Computed properties of C6H12N4O8Ge (P-1)

This crystal was modelled from C6H12N4O8Si (P-1) by replacing Si by Ge.

How was it computed?
The geometry is from rVV10 (our DFT code, 420 eV cutoff) under symmetry constraints. Single-point runs followed with the hybrid HSE06+D3(BJ) (VASP).

Computing times, on virtual CPUs of a shared AMD EPYC server
Method | k-points | One run
rVV10 (our DFT code) | 3×3×2 | 61 s on 2 CPUs
r2SCAN+D3(BJ) (our DFT code) | 3×3×2 | 45 s on 2 CPUs
MS1 (VASP) | 3×3×2 | not given
TPSSh (VASP) | 2×2×1 | not given
HSE06+D3(BJ) (our DFT code) | 3×3×2 | 86 s on 4 CPUs
HSE06+D3(BJ) (VASP) | 2×2×1 | not given
One run is the wall time to compute the 62-atom cell from scratch, at fixed geometry with those k-points, plus any analysis of its bands, orbitals and charges, which differs between methods. Semilocal runs correct the energies, forces and stresses of HSE06+D3(BJ) (our DFT code) for a coarse k-mesh, and a single run's time leaves them out.

The formation energy's elemental references include diamond-cubic C.

Where are the atoms?
The crystal is triclinic (P-1). Its primitive cell in extended XYZ format, in Å:
62
Lattice="6.9745 0.2207 -0.1467 1.4611 7.1995 -0.1636 0.5987 1.0389 12.3425" pbc="T T T"
H 8.28 7.065 11.884
H 0.755 1.394 0.148
H 7.495 6.387 10.41
H 1.539 2.072 1.622
H 2.663 4.974 8.032
H 6.371 3.485 4
H 2.389 6.731 7.877
H 6.646 1.728 4.155
H 5.449 7.125 10.436
H 3.586 1.335 1.597
H 2.77 1.214 10.465
H 6.265 7.245 1.568
H 4.503 7.603 11.877
H 4.531 0.857 0.155
H 2.814 3.591 10.63
H 6.22 4.868 1.402
H 3.402 4.323 12.152
H 5.633 4.137 -0.12
H 4.536 4.026 10.808
H 4.498 4.433 1.224
H 5.74 2.835 7.892
H 3.294 5.624 4.14
H 6.472 6.805 6.988
H 2.562 1.654 5.044
C 4.585 5.948 6.544
C 4.449 2.511 5.488
C 6.109 1.375 9.318
C 2.925 7.084 2.714
C 3.017 5.963 8.339
C 6.017 2.497 3.693
C 8.313 7.001 10.794
C 0.721 1.458 1.238
C 3.51 4.317 11.063
C 5.524 4.142 0.969
C 4.469 7.461 10.791
C 4.565 0.998 1.241
N 6.067 2.703 8.872
N 2.967 5.756 3.16
N 5.888 6.375 6.25
N 3.146 2.084 5.782
N 6.515 6.282 5.008
N 2.519 2.178 7.024
N 6.893 3.752 9.297
N 2.141 4.707 2.735
O 6.685 1.201 10.505
O 2.349 7.258 1.527
O 4.399 6.158 7.856
O 4.635 2.301 4.177
O 7.07 7.7 8.454
O 1.965 0.759 3.578
O 3.756 5.493 5.773
O 5.278 2.967 6.259
O 5.91 5.774 4.059
O 3.124 2.685 7.974
O 7.668 6.743 4.984
O 1.366 1.716 7.048
O 7.304 3.765 10.465
O 1.73 4.694 1.567
O 7.107 4.626 8.444
O 1.928 3.834 3.588
Ge 3.12 6.103 10.329
Ge 5.914 2.356 1.703

What does the calculation predict?
Method | Band gap (eV) | Formation energy (eV/atom) | Volume per atom (Å³)
rVV10 | 3.09 | −0.362 | 9.96
HSE06+D3(BJ) | 4.51 | n/a | n/a

In rVV10 the gap is direct; the valence edge is mainly C p and O p; the conduction edge is mainly O p and N p. In VASP, rVV10 gives a volume per atom of 9.76 Å³. Local-orbital LDA in the program SIESTA has no result, as its relaxation didn't settle in 14 steps. The machine-learned potential MACE-MPA-0+D3(BJ) has no result, as it relaxes the crystal to another structure.

What is known of its stability?
At 0 K, rVV10 finds no imaginary vibration at the zone centre.